Ba6VMn3O14 (Amm2)

The starting structure is that of Sr6Mn3FeO14 (Amm2), with Fe replaced by V, and Sr replaced by Ba.

VASP relaxed the atoms and the lattice in PBE+U, with PBE PAW potentials (O, V_pv, Mn_pv, Ba_sv_GW), a 520 eV cutoff, Gaussian smearing of 0.05 eV, U = 3.25 eV on V d, U = 3.9 eV on Mn d and 4×4×4 k-points along the computed cell's own vectors. r2SCAN was run once at that geometry, with no U, from the same starting spins. The spins are collinear and spin–orbit coupling is left out, so no moment has an orbital part. An atom's moment is the part within a sphere round it, so the atoms' moments needn't add up to the cell's. In a test, such moments on V to Ni lay typically 0.2 to 0.4 μB from measured ordered moments. In a test, a search of spin orders like the one below ended with antiparallel spins for three in four known antiferromagnets, and with parallel ones for seven in eight ferromagnets.

Computing times, on virtual CPUs of a shared Intel Xeon server
Method | k-points | Work | Runs | Total CPU time
PBE+U (VASP) | 4×4×4 | 1 cell of 24 atoms, relaxed | 6 | 7.4 h
r2SCAN (VASP) | 4×4×4 | 1 cell of 24 atoms, fixed geometry | 1 | 2.9 h
A total includes any relaxation, mostly from another method's geometry, and further runs for band edges, spin states, other properties or references, whose cells and meshes can differ.

In a metal, r2SCAN tends to overstate moments. The PBE+U formation energy is against the pure elements, each relaxed by the same method but with no U on V or Mn. It includes the fitted corrections of Wang et al. (2021) that the Materials Project uses: −0.687 eV for each O, −1.700 eV for each V and −1.668 eV for each Mn. In a test on known compounds, such values lay typically 0.05 eV per atom from measured enthalpies, and over 0.18 in one case of ten. It doesn't show whether the crystal is stable against other compounds.

Property | Method and value
Net spin moment of the 24-atom cell | PBE+U gives 10.00 μB, r2SCAN gives 9.99 μB
Formation energy | PBE+U gives −2.663 eV/atom
Volume | PBE+U gives 14.29 Å³ per atom

In PBE+U the state given has parallel spins, and no gap or one of under 0.1 eV. Its spins started with sizes of 3 μB on V and 5 μB on Mn. The crystal was first relaxed from a start with parallel spins, and two other patterns of signs were then tried at that geometry. The first state is the one given. The nearest other had antiparallel spins that don't cancel, with a net moment of 2.87 μB for this cell, and lay within 1 meV per atom of Mn of it, above or below. So small a difference leaves the true order open. The relaxation kept the symmetry of the atoms and their starting spins. Any distortions of under 0.02 Å were then averaged out.

The crystal is orthorhombic (Amm2). Its 24-atom cell in fractional coordinates:
a, b, c = 5.695, 10.949, 10.949 Å; α, β, γ = 30.15°, 90°, 90°
O 0 0.1856 0.1856
O 0.5 0.685 0.685
O 0.5 0.3129 0.3129
O 0 0.8131 0.8131
O 0.5 0.5031 0.5031
O 0 0.0013 0.0013
O 0.2601 0.3552 0.8351
O 0.7399 0.8351 0.3552
O 0.2601 0.8351 0.3552
O 0.7399 0.3552 0.8351
O 0.2507 0.1565 0.6549
O 0.7493 0.6549 0.1565
O 0.2507 0.6549 0.1565
O 0.7493 0.1565 0.6549
V 0.5 0.594 0.594
Mn 0 0.094 0.094
Mn 0 0.9045 0.9045
Mn 0.5 0.4034 0.4034
Ba 0 0.4983 0.4983
Ba 0.5 0.9984 0.9984
Ba 0.5 0.1829 0.1829
Ba 0 0.6831 0.6831
Ba 0 0.3182 0.3182
Ba 0.5 0.8188 0.8188

Spin moments in μB, in the same order of atoms:
PBE+U: −0.07 −0.02 −0.10 −0.10 −0.05 −0.04 −0.05 −0.05 −0.05 −0.05 −0.10 −0.10 −0.10 −0.10 0.13 3.69 3.50 3.48 0.00 0.00 0.00 0.00 0.00 0.00
r2SCAN: −0.01 −0.01 −0.03 −0.03 −0.02 0.05 −0.02 −0.02 −0.02 −0.02 −0.02 −0.02 −0.02 −0.02 0.12 3.37 3.21 3.18 0.00 0.00 0.00 0.00 0.00 0.00